Relaxed structures: YAg2In

In YAg2In, a fraction x of the Ag atoms was replaced by Au. Every composition used one cell of 8 atoms with 4 of these sites, and the atoms and the lattice relaxed.

YAg2In (I4/mmm), relaxed in r2SCAN (our DFT code):
{"group": "I4/mmm", "cell": {"a": 4.916, "c": 6.953}, "sites": [["Ag", "4d", 0, 0.5, 0.25], ["In", "2b", 0, 0, 0.5], ["Y", "2a", 0, 0, 0]]}

YAg2In (I4/mmm), relaxed in PBEsol (our DFT code):
{"group": "I4/mmm", "cell": {"a": 4.863, "c": 6.884}, "sites": [["Ag", "4d", 0, 0.5, 0.25], ["In", "2b", 0, 0, 0.5], ["Y", "2a", 0, 0, 0]]}

YAg2In (I4/mmm), relaxed in TM (VASP):
{"group": "I4/mmm", "cell": {"a": 4.879, "c": 6.89}, "sites": [["Ag", "4d", 0, 0.5, 0.25], ["In", "2b", 0, 0, 0.5], ["Y", "2a", 0, 0, 0]]}

YAg2In (I4/mmm), relaxed in LDA (SIESTA):
{"group": "I4/mmm", "cell": {"a": 4.797, "c": 6.793}, "sites": [["Ag", "4d", 0, 0.5, 0.25], ["In", "2b", 0, 0, 0.5], ["Y", "2a", 0, 0, 0]]}

Y2Ag3AuIn2 (P-4m2), relaxed in PBEsol (our DFT code):
{"group": "P-4m2", "cell": {"a": 4.869, "c": 6.867}, "sites": [["Ag", "1a", 0, 0, 0], ["Ag", "1c", 0.5, 0.5, 0.5], ["Ag", "1d", 0, 0, 0.5], ["Au", "1b", 0.5, 0.5, 0], ["In", "2g", 0, 0.5, 0.7463], ["Y", "2g", 0, 0.5, 0.2449]]}

Y2Ag3AuIn2 (P-4m2), relaxed in TM (VASP):
{"group": "P-4m2", "cell": {"a": 4.882, "c": 6.881}, "sites": [["Ag", "1a", 0, 0, 0], ["Ag", "1c", 0.5, 0.5, 0.5], ["Ag", "1d", 0, 0, 0.5], ["Au", "1b", 0.5, 0.5, 0], ["In", "2g", 0, 0.5, 0.7478], ["Y", "2g", 0, 0.5, 0.2459]]}

Y2Ag3AuIn2 (P-4m2), relaxed in HSE06 (our DFT code):
{"group": "P-4m2", "cell": {"a": 4.918, "c": 6.999}, "sites": [["Ag", "1a", 0, 0, 0], ["Ag", "1c", 0.5, 0.5, 0.5], ["Ag", "1d", 0, 0, 0.5], ["Au", "1b", 0.5, 0.5, 0], ["In", "2g", 0, 0.5, 0.7473], ["Y", "2g", 0, 0.5, 0.2442]]}

YAgAuIn (I-4m2), relaxed in r2SCAN (our DFT code):
{"group": "I-4m2", "cell": {"a": 4.911, "c": 6.938}, "sites": [["Ag", "2d", 0, 0.5, 0.75], ["Au", "2c", 0, 0.5, 0.25], ["In", "2b", 0, 0, 0.5], ["Y", "2a", 0, 0, 0]]}

YAgAuIn (I-4m2), relaxed in PBEsol (our DFT code):
{"group": "I-4m2", "cell": {"a": 4.863, "c": 6.873}, "sites": [["Ag", "2d", 0, 0.5, 0.75], ["Au", "2c", 0, 0.5, 0.25], ["In", "2b", 0, 0, 0.5], ["Y", "2a", 0, 0, 0]]}

YAgAuIn (I-4m2), relaxed in LDA (SIESTA):
{"group": "I-4m2", "cell": {"a": 4.8, "c": 6.782}, "sites": [["Ag", "2d", 0, 0.5, 0.75], ["Au", "2c", 0, 0.5, 0.25], ["In", "2b", 0, 0, 0.5], ["Y", "2a", 0, 0, 0]]}

Y2AgAu3In2 (P-4m2), relaxed in PBEsol (our DFT code):
{"group": "P-4m2", "cell": {"a": 4.874, "c": 6.861}, "sites": [["Ag", "1a", 0, 0, 0], ["Au", "1b", 0.5, 0.5, 0], ["Au", "1c", 0.5, 0.5, 0.5], ["Au", "1d", 0, 0, 0.5], ["In", "2g", 0, 0.5, 0.7533], ["Y", "2g", 0, 0.5, 0.2555]]}

Y2AgAu3In2 (P-4m2), relaxed in TM (VASP):
{"group": "P-4m2", "cell": {"a": 4.884, "c": 6.873}, "sites": [["Ag", "1a", 0, 0, 0], ["Au", "1b", 0.5, 0.5, 0], ["Au", "1c", 0.5, 0.5, 0.5], ["Au", "1d", 0, 0, 0.5], ["In", "2g", 0, 0.5, 0.7522], ["Y", "2g", 0, 0.5, 0.2545]]}

Y2AgAu3In2 (P-4m2), relaxed in HSE06 (our DFT code):
{"group": "P-4m2", "cell": {"a": 4.91, "c": 6.989}, "sites": [["Ag", "1a", 0, 0, 0], ["Au", "1b", 0.5, 0.5, 0], ["Au", "1c", 0.5, 0.5, 0.5], ["Au", "1d", 0, 0, 0.5], ["In", "2g", 0, 0.5, 0.7526], ["Y", "2g", 0, 0.5, 0.2562]]}

YAu2In (I4/mmm), relaxed in r2SCAN (our DFT code):
{"group": "I4/mmm", "cell": {"a": 4.923, "c": 6.928}, "sites": [["Au", "4d", 0, 0.5, 0.25], ["In", "2b", 0, 0, 0.5], ["Y", "2a", 0, 0, 0]]}

YAu2In (I4/mmm), relaxed in PBEsol (our DFT code):
{"group": "I4/mmm", "cell": {"a": 4.877, "c": 6.863}, "sites": [["Au", "4d", 0, 0.5, 0.25], ["In", "2b", 0, 0, 0.5], ["Y", "2a", 0, 0, 0]]}

YAu2In (I4/mmm), relaxed in TM (VASP):
{"group": "I4/mmm", "cell": {"a": 4.886, "c": 6.868}, "sites": [["Au", "4d", 0, 0.5, 0.25], ["In", "2b", 0, 0, 0.5], ["Y", "2a", 0, 0, 0]]}

YAu2In (I4/mmm), relaxed in HSE06 (our DFT code):
{"group": "I4/mmm", "cell": {"a": 4.916, "c": 6.963}, "sites": [["Au", "4d", 0, 0.5, 0.25], ["In", "2b", 0, 0, 0.5], ["Y", "2a", 0, 0, 0]]}

YAu2In (I4/mmm), relaxed in HISS (our DFT code):
{"group": "I4/mmm", "cell": {"a": 4.905, "c": 6.957}, "sites": [["Au", "4d", 0, 0.5, 0.25], ["In", "2b", 0, 0, 0.5], ["Y", "2a", 0, 0, 0]]}
